Relaxed structures: BAs

Biaxial strain was applied to BAs in the (0001) plane. Positive strain is tensile. The atoms and the rest of the lattice relaxed, so that the only stress is the imposed one.

BAs (P63mc), -2.4% biaxial strain in the (0001) plane, relaxed in PBEsol (VASP):
{"group": "P6_3mc", "cell": {"a": 3.281, "c": 5.587}, "sites": [["As", "2b", "1/3", "2/3", 0.1269], ["B", "2b", "1/3", "2/3", 0.4981]]}

BAs (P63mc), -1.2% biaxial strain in the (0001) plane, relaxed in PBEsol (VASP):
{"group": "P6_3mc", "cell": {"a": 3.321, "c": 5.575}, "sites": [["As", "2b", "1/3", "2/3", 0.1261], ["B", "2b", "1/3", "2/3", 0.4989]]}

BAs (P63mc), +1.2% biaxial strain in the (0001) plane, relaxed in PBEsol (VASP):
{"group": "P6_3mc", "cell": {"a": 3.402, "c": 5.555}, "sites": [["As", "2b", "1/3", "2/3", 0.1248], ["B", "2b", "1/3", "2/3", 0.5002]]}

BAs (P63mc), +2.4% biaxial strain in the (0001) plane, relaxed in PBEsol (VASP):
{"group": "P6_3mc", "cell": {"a": 3.442, "c": 5.547}, "sites": [["As", "2b", "1/3", "2/3", 0.1242], ["B", "2b", "1/3", "2/3", 0.5008]]}

BAs (P63mc), +2.4% biaxial strain in the (0001) plane, other dimensions held, relaxed in PBEsol (VASP):
{"group": "P6_3mc", "cell": {"a": 3.442, "c": 5.565}, "sites": [["As", "2b", "1/3", "2/3", 0.1244], ["B", "2b", "1/3", "2/3", 0.5006]]}
